Crystal record: C10H5ClF2As2OS (P-1)

C10H5ClF2As2OS was modelled from C10H5ClF2N2OS (P-1) by replacing N by As.

How was it computed?
Our DFT code relaxed the cell in rVV10, with our DFT code's soft PAW datasets, plane waves to 420 eV, Gaussian smearing of 0.02 eV. That geometry also served for the hybrid HSE06+D3(BJ) (VASP).

Computing times, on virtual CPUs of a shared Intel Xeon server
Method | k-points | One run
rVV10 (our DFT code) | 3×3×2 | 76 s on 2 CPUs
r2SCAN+D3(BJ) (VASP) | 3×3×2 | not given
mTASK (VASP) | 3×3×2 | not given
PBE0-1/3 (our DFT code) | 2×2×1 | 1.7 min on 2 CPUs
HSE06+D3(BJ) (VASP) | 2×2×1 | not given
One run is the wall time to compute the 44-atom cell from scratch, at fixed geometry with those k-points, plus any analysis of its bands, orbitals and charges, which differs between methods.

An atom moved by 1.9 Å as the cell relaxed, so its bonds may not be those that it was built with. The cell's proportions changed by 35% as it relaxed. The formation energy's elemental references include diamond-cubic C and the S8 molecule. A review of the runs doubts the band gap from r2SCAN+D3(BJ) (VASP), as this method may have relaxed the cell to another structure than the given one.

Where are the atoms?
data_C10H5ClF2As2OS
_symmetry_space_group_name_H-M 'P-1'
_symmetry_Int_Tables_number 2
_cell_length_a 7.195
_cell_length_b 8.672
_cell_length_c 11.373
_cell_angle_alpha 106.75
_cell_angle_beta 95.4
_cell_angle_gamma 111.39
loop_
_atom_site_label
_atom_site_fract_x
_atom_site_fract_y
_atom_site_fract_z
H1 0.2727 0.0022 0.1399
H2 0.4608 0.3518 0.0407
H3 0.2049 0.4493 0.8119
H4 0.3757 0.3119 0.2548
H5 0.0002 0.3377 0.6173
C1 0.9289 0.2324 0.0161
C2 0.2569 0.8815 0.0678
C3 0.4209 0.8333 0.057
C4 0.593 0.3195 0.0347
C5 0.7819 0.4296 0.1172
C6 0.9564 0.3917 0.1098
C7 0.159 0.518 0.1919
C8 0.6252 0.2709 0.5417
C9 0.4221 0.2885 0.3397
C10 0.2831 0.2117 0.4013
As1 0.1873 0.7465 0.331
As2 0.7017 0.353 0.4115
O1 0.3203 0.5059 0.1774
F1 0.398 0.0597 0.8585
F2 0.0887 0.1855 0.0039
S1 0.3693 0.1855 0.5395
Cl1 0.0181 0.1291 0.3487

What does the calculation predict?
Property | Method and value
Band gap (eV) | rVV10 gives 1.69, HSE06+D3(BJ) gives 2.71
Formation energy (eV/atom) | rVV10 gives −0.182
Volume per atom (Å³) | rVV10 gives 14.02

In rVV10 the gap is direct; the valence edge is mainly C p and As p; the conduction edge is mainly C p and O p. PBE0-1/3 typically makes a semiconductor's gap 1.1 eV too wide. The hybrid PBE0-1/3 in our DFT code disagrees on the band gap, giving 4.02 eV.

What is known of its stability?
At 0 K, rVV10 finds almost no stiffness against one strain.